Relaxed structures: CdCoOS

In CdCoOS, every Co atom was replaced by Ni, Cu or Zn. Each began in the structure of CdCoOS, and the atoms and the lattice relaxed within its symmetry.

CdCoOS (P4/nmm), spin-polarized, relaxed in HSE06 (doubtful):
{"group": "P4/nmm", "origin": 2, "cell": {"a": 3.859, "c": 8.921}, "sites": [["Cd", "2c", 0.25, 0.25, 0.6409], ["Co", "2c", 0.25, 0.25, 0.0517], ["O", "2a", 0.25, 0.75, 0], ["S", "2c", 0.25, 0.25, 0.3367]]}

CdNiOS (P4/nmm), unstable to distortion according to a learned potential, relaxed in PBEsol:
{"group": "P4/nmm", "origin": 2, "cell": {"a": 3.716, "c": 8.641}, "sites": [["Cd", "2c", 0.25, 0.25, 0.6444], ["Ni", "2c", 0.25, 0.25, 0.0549], ["O", "2a", 0.25, 0.75, 0], ["S", "2c", 0.25, 0.25, 0.3274]]}

CdNiOS (P4/nmm), unstable to distortion according to a learned potential, relaxed in r2SCAN:
{"group": "P4/nmm", "origin": 2, "cell": {"a": 3.741, "c": 8.779}, "sites": [["Cd", "2c", 0.25, 0.25, 0.6465], ["Ni", "2c", 0.25, 0.25, 0.0427], ["O", "2a", 0.25, 0.75, 0], ["S", "2c", 0.25, 0.25, 0.3345]]}

CdCuOS (P4/nmm), relaxed in HSE06 (doubtful: it relaxed to a cell whose proportions differ from the given one's by over 8%):
{"group": "P4/nmm", "origin": 2, "cell": {"a": 3.813, "c": 9.83}, "sites": [["Cd", "2c", 0.25, 0.25, 0.6216], ["Cu", "2c", 0.25, 0.25, 0.0204], ["O", "2a", 0.25, 0.75, 0], ["S", "2c", 0.25, 0.25, 0.3517]]}

CdZnOS (P4/nmm), unstable to distortion according to a learned potential, relaxed in r2SCAN:
{"group": "P4/nmm", "origin": 2, "cell": {"a": 3.846, "c": 8.942}, "sites": [["Cd", "2c", 0.25, 0.25, 0.648], ["O", "2a", 0.25, 0.75, 0], ["S", "2c", 0.25, 0.25, 0.3408], ["Zn", "2c", 0.25, 0.25, 0.0578]]}

CdZnOS (P4/nmm), unstable to distortion according to a learned potential, relaxed in HSE06:
{"group": "P4/nmm", "origin": 2, "cell": {"a": 3.871, "c": 9.068}, "sites": [["Cd", "2c", 0.25, 0.25, 0.6411], ["O", "2a", 0.25, 0.75, 0], ["S", "2c", 0.25, 0.25, 0.346], ["Zn", "2c", 0.25, 0.25, 0.0514]]}
